Computed properties of Zr3Ti5Si4 (Pm)

This crystal was built from Zr2Si (I4/mcm) by replacing 62.5% of the Zr by Ti in an ordered pattern.

Structure relaxed by r2SCAN in the program VASP. Also run on that structure: TM (VASP). Relaxed separately: PBEsol (VASP) and the machine-learned potential PET-OMat-S.

Computing times, on virtual CPUs of a shared Intel Xeon server
Method | k-points | One run
r2SCAN (VASP) | 6×5×5 | not given
r2SCAN (GPAW) | 6×5×5 | 9.6 min on 8 CPUs
PBEsol (VASP) | 6×5×5 | not given
TM (VASP) | 6×5×5 | not given
PET-OMat-S | n/a | under 1 s on 1 CPU
One run is the wall time to compute the 12-atom cell from scratch, at fixed geometry with those k-points, plus any analysis of its bands, orbitals and charges, which differs between methods.

TM is Tao and Mo's meta-GGA, which comes from an expansion of the density matrix. The density of states is a broadened average over interpolated bands, and can be 20% or more from the value at the Fermi level itself.

The crystal is monoclinic (Pm). Its primitive cell in POSCAR format:
Zr3Ti5Si4
1.0
0 0 -5.0722
-0.0401 6.3371 0
6.3463 -0.0401 0
Si Zr Ti
4 3 5
Direct
0.2467 0.9994 0.9976
0.7531 0.5094 0.5062
0.7533 0.9994 0.9976
0.2469 0.5094 0.5062
0 0.1532 0.6534
0.5 0.6509 0.1506
0.5 0.1536 0.3471
0.5 0.3415 0.8414
0 0.8404 0.3402
0 0.6546 0.8461
0 0.3463 0.154
0.5 0.8416 0.6597

Property | r2SCAN | PBEsol | PET-OMat-S | TM
Formation energy (eV/atom) | −0.717 | −0.733 | −0.681 | n/a
Volume per atom (Å³) | 17.00 | 16.59 | 17.16 | n/a
Bulk modulus (GPa) | n/a | n/a | 130 | n/a
Density of states within 0.4 eV of E_F (states/eV per atom) | 0.57 | 0.68 | n/a | 0.65

It has no band gap in r2SCAN, and the states at the Fermi level are mainly Ti d and Zr d.

At 0 K, PET-OMat-S finds no imaginary vibration in a supercell of 24 atoms. Its r2SCAN energy of mixing from Zr2Si and Ti2Si in the I4/mcm structure is +48 meV/atom.